Relaxed structures: Sc2O3

Films of Sc2O3 with (100) faces were cut to different thicknesses. Each has the bulk's composition, and bare surfaces. The in-plane lattice was held at the bulk's, and all atoms relaxed.

The (100) surface of Sc2O3 (C2/m), 5.6 Å film, relaxed in PBEsol (Quantum ESPRESSO):
10
Lattice="3.1367 0 0 0 6.713 0 0 0 17.9302" pbc="T T F"
O 1.568 6.428 6.83
Sc 0 5.439 7.59
O 0 2.764 7.806
Sc 1.568 1.49 8.029
O 0 0.222 8.971
O 1.568 4.693 8.96
Sc 0 3.425 9.901
O 1.568 2.151 10.125
Sc 1.568 6.19 10.341
O 0 5.201 11.1

The (100) surface of Sc2O3 (C2/m), 11.3 Å film, relaxed in PBEsol (Quantum ESPRESSO):
20
Lattice="3.1367 0 0 0 6.713 0 0 0 23.5695" pbc="T T F"
O 1.568 6.136 6.855
O 0 2.759 7.718
Sc 0 5.229 7.685
Sc 1.568 1.403 7.875
O 0 0.179 8.836
O 1.568 4.654 9.354
O 1.568 1.931 9.936
Sc 0 3.238 9.986
Sc 1.568 6.555 10.366
O 0 6.378 11.594
O 0 3.453 11.975
Sc 1.568 3.276 13.204
O 1.568 1.186 13.633
Sc 0 6.593 13.584
O 1.568 5.176 14.215
O 0 2.939 14.734
Sc 1.568 1.714 15.695
O 0 0.359 15.851
Sc 0 4.602 15.884
O 1.568 3.695 16.715

The (100) surface of Sc2O3 (C2/m), 16.9 Å film, relaxed in PBEsol (Quantum ESPRESSO):
30
Lattice="3.1367 0 0 0 6.713 0 0 0 29.2087" pbc="T T F"
O 1.568 6.096 6.846
O 0 2.76 7.712
Sc 0 5.195 7.672
Sc 1.568 1.411 7.869
O 0 0.174 8.807
O 1.568 4.627 9.367
O 1.568 1.929 9.94
Sc 0 3.237 10.047
Sc 1.568 6.534 10.319
O 0 6.281 11.517
O 0 3.381 12.069
Sc 1.568 3.221 13.3
Sc 0 6.546 13.485
O 1.568 1.147 13.559
O 1.568 5.123 14.177
O 0 2.91 15.031
O 0 0.173 15.649
Sc 1.568 1.487 15.724
Sc 0 4.812 15.909
O 1.568 4.653 17.139
O 1.568 1.752 17.692
Sc 0 1.499 18.89
Sc 1.568 4.796 19.162
O 0 6.104 19.269
O 0 3.406 19.842
O 1.568 1.146 20.402
Sc 0 6.622 21.339
Sc 1.568 2.838 21.537
O 1.568 5.273 21.496
O 0 1.938 22.362

The (100) surface of Sc2O3 (C2/m), 22.6 Å film, relaxed in PBEsol (Quantum ESPRESSO):
40
Lattice="3.1367 0 0 0 6.713 0 0 0 34.8479" pbc="T T F"
O 1.568 6.056 6.852
O 0 2.723 7.719
Sc 0 5.156 7.678
Sc 1.568 1.373 7.875
O 0 0.136 8.812
O 1.568 4.589 9.375
O 1.568 1.89 9.943
Sc 0 3.197 10.052
Sc 1.568 6.497 10.324
O 0 6.261 11.527
O 0 3.34 12.073
Sc 1.568 3.188 13.306
Sc 0 6.543 13.492
O 1.568 1.127 13.583
O 1.568 5.101 14.169
O 0 2.875 15.035
O 0 0.16 15.664
Sc 1.568 1.472 15.774
Sc 0 4.785 15.868
O 1.568 4.562 17.072
O 1.568 1.674 17.776
Sc 0 1.45 18.98
Sc 1.568 4.764 19.074
O 0 6.075 19.184
O 0 3.361 19.813
O 1.568 1.134 20.679
O 1.568 5.108 21.265
Sc 0 6.405 21.356
Sc 1.568 3.047 21.542
O 0 2.895 22.775
O 0 6.687 23.321
Sc 1.568 6.452 24.524
Sc 0 3.039 24.796
O 1.568 4.345 24.905
O 1.568 1.646 25.473
O 0 6.1 26.036
Sc 1.568 4.862 26.973
O 0 3.512 27.129
Sc 0 1.08 27.17
O 1.568 0.18 27.996
